Relaxed structures: IrCuAl6

In IrCuAl6, every Ir atom was replaced by Co, Rh or Pt. Each began in the structure of IrCuAl6, and the atoms and the lattice relaxed within its symmetry.

IrCuAl6 (P-6m2), unstable to distortion according to a learned potential, relaxed in r2SCAN (VASP):
{"group": "P-6m2", "cell": {"a": 4.295, "c": 7.616}, "sites": [["Al", "1c", "1/3", "2/3", 0], ["Al", "1d", "1/3", "2/3", 0.5], ["Al", "2g", 0, 0, 0.1737], ["Al", "2i", "2/3", "1/3", 0.329], ["Cu", "1b", 0, 0, 0.5], ["Ir", "1e", "2/3", "1/3", 0]]}

IrCuAl6 (P-6m2), unstable to distortion according to a learned potential, relaxed in PBEsol (VASP):
{"group": "P-6m2", "cell": {"a": 4.304, "c": 7.604}, "sites": [["Al", "1c", "1/3", "2/3", 0], ["Al", "1d", "1/3", "2/3", 0.5], ["Al", "2g", 0, 0, 0.1742], ["Al", "2i", "2/3", "1/3", 0.3289], ["Cu", "1b", 0, 0, 0.5], ["Ir", "1e", "2/3", "1/3", 0]]}

CoCuAl6 (P-6m2), unstable to distortion according to a learned potential, relaxed in r2SCAN (VASP):
{"group": "P-6m2", "cell": {"a": 4.207, "c": 7.509}, "sites": [["Al", "1c", "1/3", "2/3", 0], ["Al", "1d", "1/3", "2/3", 0.5], ["Al", "2g", 0, 0, 0.1691], ["Al", "2i", "2/3", "1/3", 0.3203], ["Co", "1e", "2/3", "1/3", 0], ["Cu", "1b", 0, 0, 0.5]]}

CoCuAl6 (P-6m2), unstable to distortion according to a learned potential, relaxed in PBEsol (VASP):
{"group": "P-6m2", "cell": {"a": 4.22, "c": 7.508}, "sites": [["Al", "1c", "1/3", "2/3", 0], ["Al", "1d", "1/3", "2/3", 0.5], ["Al", "2g", 0, 0, 0.1698], ["Al", "2i", "2/3", "1/3", 0.3202], ["Co", "1e", "2/3", "1/3", 0], ["Cu", "1b", 0, 0, 0.5]]}

RhCuAl6 (P-6m2), unstable to distortion according to a learned potential, relaxed in PBEsol (VASP):
{"group": "P-6m2", "cell": {"a": 4.306, "c": 7.577}, "sites": [["Al", "1c", "1/3", "2/3", 0], ["Al", "1d", "1/3", "2/3", 0.5], ["Al", "2g", 0, 0, 0.1743], ["Al", "2i", "2/3", "1/3", 0.3282], ["Cu", "1b", 0, 0, 0.5], ["Rh", "1e", "2/3", "1/3", 0]]}

PtCuAl6 (P-6m2), unstable to distortion according to a learned potential, relaxed in PBEsol (VASP):
{"group": "P-6m2", "cell": {"a": 4.345, "c": 7.657}, "sites": [["Al", "1c", "1/3", "2/3", 0], ["Al", "1d", "1/3", "2/3", 0.5], ["Al", "2g", 0, 0, 0.1802], ["Al", "2i", "2/3", "1/3", 0.3318], ["Cu", "1b", 0, 0, 0.5], ["Pt", "1e", "2/3", "1/3", 0]]}
